Relaxed structures: Zr4NbZn5

Films of Zr4NbZn5 with (110) faces were cut to different thicknesses. Each has the bulk's composition, and bare surfaces. Indices refer to the conventional cell of the ordered crystal (P4/mmm). The in-plane lattice was held at the bulk's, and all atoms relaxed.

Zr4NbZn5 (P4/mmm), relaxed in PBEsol:
{"group": "P4/mmm", "cell": {"a": 3.368, "c": 15.331}, "sites": [["Nb", "1a", 0, 0, 0], ["Zn", "1d", 0.5, 0.5, 0.5], ["Zn", "2h", 0.5, 0.5, 0.0883], ["Zn", "2h", 0.5, 0.5, 0.2913], ["Zr", "2g", 0, 0, 0.1887], ["Zr", "2g", 0, 0, 0.3956]]}

The (110) surface of Zr4NbZn5 (P4/mmm), 4.8 Å film, relaxed in r2SCAN:
20
Lattice="15.7082 0 0 0 4.7701 0 0 0 15.3816" pbc="T T F"
Zn 1.365 0 6.067
Zn 14.343 0 6.067
Zn 4.559 0 6.224
Zn 7.854 0 6.186
Zn 11.149 0 6.224
Zr 2.903 2.385 6.847
Zr 12.805 2.385 6.847
Nb 0 2.385 6.945
Zr 6.233 2.385 6.89
Zr 9.475 2.385 6.89
Nb 0 0 8.437
Zr 2.903 0 8.535
Zr 6.233 0 8.492
Zr 9.475 0 8.492
Zr 12.805 0 8.535
Zn 4.559 2.385 9.157
Zn 7.854 2.385 9.196
Zn 11.149 2.385 9.157
Zn 1.365 2.385 9.315
Zn 14.343 2.385 9.315

The (110) surface of Zr4NbZn5 (P4/mmm), 4.8 Å film, relaxed in PBEsol:
20
Lattice="15.3307 0 0 0 4.7631 0 0 0 15.3816" pbc="T T F"
Zn 1.377 0 6.07
Zn 13.953 0 6.07
Zn 4.455 0 6.168
Zn 7.665 0 6.187
Zn 10.875 0 6.168
Zr 2.875 2.382 6.858
Zr 6.056 2.382 6.903
Zr 9.275 2.382 6.903
Zr 12.456 2.382 6.858
Nb 0 2.382 6.976
Nb 0 0 8.405
Zr 2.875 0 8.524
Zr 6.056 0 8.479
Zr 9.275 0 8.479
Zr 12.456 0 8.524
Zn 4.455 2.382 9.214
Zn 7.665 2.382 9.195
Zn 10.875 2.382 9.214
Zn 1.377 2.382 9.312
Zn 13.953 2.382 9.312

The (110) surface of Zr4NbZn5 (P4/mmm), 7.1 Å film, relaxed in r2SCAN:
30
Lattice="15.7082 0 0 0 4.7701 0 0 0 17.7632" pbc="T T F"
Zn 1.335 0 6.347
Zn 14.373 0 6.347
Zr 2.945 2.385 6.345
Zr 12.763 2.385 6.345
Zn 4.538 0 6.461
Zn 7.854 0 6.506
Zn 11.17 0 6.461
Zr 6.158 2.385 6.66
Zr 9.55 2.385 6.66
Nb 0 2.385 7.064
Nb 0 0 8.882
Zr 2.972 0 8.882
Zr 6.199 0 8.882
Zr 9.51 0 8.882
Zr 12.736 0 8.882
Zn 1.795 2.385 8.882
Zn 4.454 2.385 8.882
Zn 7.854 2.385 8.882
Zn 11.255 2.385 8.882
Zn 13.913 2.385 8.882
Nb 0 2.385 10.699
Zr 6.158 2.385 11.104
Zr 9.55 2.385 11.104
Zn 4.538 0 11.303
Zn 7.854 0 11.257
Zn 11.17 0 11.303
Zn 1.335 0 11.416
Zn 14.373 0 11.416
Zr 2.945 2.385 11.419
Zr 12.763 2.385 11.419

The (110) surface of Zr4NbZn5 (P4/mmm), 7.1 Å film, relaxed in PBEsol:
30
Lattice="15.3307 0 0 0 4.7631 0 0 0 17.7632" pbc="T T F"
Zn 1.312 0 6.34
Zn 14.019 0 6.34
Zn 4.404 0 6.444
Zn 10.927 0 6.444
Zr 2.856 2.382 6.356
Zr 12.475 2.382 6.356
Zn 7.665 0 6.511
Zr 5.975 2.382 6.717
Zr 9.356 2.382 6.717
Nb 0 2.382 7.034
Nb 0 0 8.882
Zr 2.894 0 8.882
Zr 6.033 0 8.882
Zr 9.298 0 8.882
Zr 12.437 0 8.882
Zn 1.737 2.382 8.882
Zn 4.306 2.382 8.882
Zn 7.665 2.382 8.882
Zn 11.024 2.382 8.882
Zn 13.594 2.382 8.882
Nb 0 2.382 10.729
Zr 5.975 2.382 11.047
Zr 9.356 2.382 11.047
Zn 4.404 0 11.319
Zn 7.665 0 11.252
Zn 10.927 0 11.319
Zn 1.312 0 11.423
Zn 14.019 0 11.423
Zr 2.856 2.382 11.407
Zr 12.475 2.382 11.407

The (110) surface of Zr4NbZn5 (P4/mmm), 9.5 Å film, relaxed in r2SCAN:
40
Lattice="15.7082 0 0 0 4.7701 0 0 0 20.1448" pbc="T T F"
Zn 4.681 0 6.231
Zn 11.027 0 6.231
Zn 1.246 0 6.349
Zn 14.463 0 6.349
Zr 2.948 2.385 6.387
Zr 12.76 2.385 6.387
Zn 7.854 0 6.547
Zr 6.072 2.385 6.728
Zr 9.636 2.385 6.728
Nb 0 2.385 7.241
Zr 3.022 0 8.554
Zr 12.687 0 8.554
Zr 6.205 0 8.907
Zr 9.503 0 8.907
Zn 7.854 2.385 8.905
Zn 4.447 2.385 9.026
Zn 11.262 2.385 9.026
Nb 0 0 9.062
Zn 1.783 2.385 9.094
Zn 13.925 2.385 9.094
Zn 1.783 0 11.051
Zn 4.447 0 11.119
Zn 11.262 0 11.119
Zn 13.925 0 11.051
Nb 0 2.385 11.083
Zn 7.854 0 11.239
Zr 6.205 2.385 11.238
Zr 9.503 2.385 11.238
Zr 3.022 2.385 11.591
Zr 12.687 2.385 11.591
Nb 0 0 12.904
Zr 6.072 0 13.417
Zr 9.636 0 13.417
Zn 7.854 2.385 13.598
Zr 2.948 0 13.757
Zr 12.76 0 13.757
Zn 1.246 2.385 13.796
Zn 14.463 2.385 13.796
Zn 4.681 2.385 13.914
Zn 11.027 2.385 13.914

The (110) surface of Zr4NbZn5 (P4/mmm), 9.5 Å film, relaxed in PBEsol:
40
Lattice="15.3307 0 0 0 4.7631 0 0 0 20.1448" pbc="T T F"
Zn 1.257 0 6.155
Zn 4.515 0 6.247
Zn 10.815 0 6.247
Zn 14.074 0 6.155
Zr 2.836 2.382 6.474
Zr 12.495 2.382 6.474
Zn 7.665 0 6.566
Zr 5.873 2.382 6.829
Zr 9.458 2.382 6.829
Nb 0 2.382 6.976
Zr 2.871 0 8.572
Zr 12.46 0 8.572
Nb 0 0 8.752
Zr 6.011 0 8.916
Zr 9.319 0 8.916
Zn 7.665 2.382 8.952
Zn 1.516 2.382 9.131
Zn 4.241 2.382 9.067
Zn 11.09 2.382 9.067
Zn 13.815 2.382 9.131
Zn 1.516 0 11.013
Zn 13.815 0 11.013
Zn 4.241 0 11.078
Zn 11.09 0 11.078
Zn 7.665 0 11.193
Zr 6.011 2.382 11.229
Zr 9.319 2.382 11.229
Nb 0 2.382 11.393
Zr 2.871 2.382 11.573
Zr 12.46 2.382 11.573
Nb 0 0 13.169
Zr 5.873 0 13.316
Zr 9.458 0 13.316
Zn 7.665 2.382 13.579
Zr 2.836 0 13.671
Zr 12.495 0 13.671
Zn 4.515 2.382 13.898
Zn 10.815 2.382 13.898
Zn 1.257 2.382 13.989
Zn 14.074 2.382 13.989
